Relaxed structures: MoReTe4

In MoReTe4, every Te atom was replaced by S or Se. Each began in the structure of MoReTe4, and the atoms and the lattice relaxed within its symmetry.

MoReTe4 (P-6m2), spin-polarized, unstable to distortion according to a learned potential, relaxed in PBE+D3(BJ) (VASP):
{"group": "P-6m2", "cell": {"a": 3.537, "c": 13.408}, "sites": [["Mo", "1b", 0, 0, 0.5], ["Re", "1e", "2/3", "1/3", 0], ["Te", "2g", 0, 0, 0.1303], ["Te", "2i", "2/3", "1/3", 0.3655]]}

MoReS4 (P-6m2), unstable to distortion according to a learned potential, relaxed in PBE+D3(BJ) (VASP):
{"group": "P-6m2", "cell": {"a": 3.14, "c": 11.946}, "sites": [["Mo", "1b", 0, 0, 0.5], ["Re", "1e", "2/3", "1/3", 0], ["S", "2g", 0, 0, 0.1314], ["S", "2i", "2/3", "1/3", 0.3685]]}

MoReSe4 (P-6m2), unstable to distortion according to a learned potential, relaxed in PBE+D3(BJ) (VASP):
{"group": "P-6m2", "cell": {"a": 3.264, "c": 12.634}, "sites": [["Mo", "1b", 0, 0, 0.5], ["Re", "1e", "2/3", "1/3", 0], ["Se", "2g", 0, 0, 0.1332], ["Se", "2i", "2/3", "1/3", 0.3667]]}
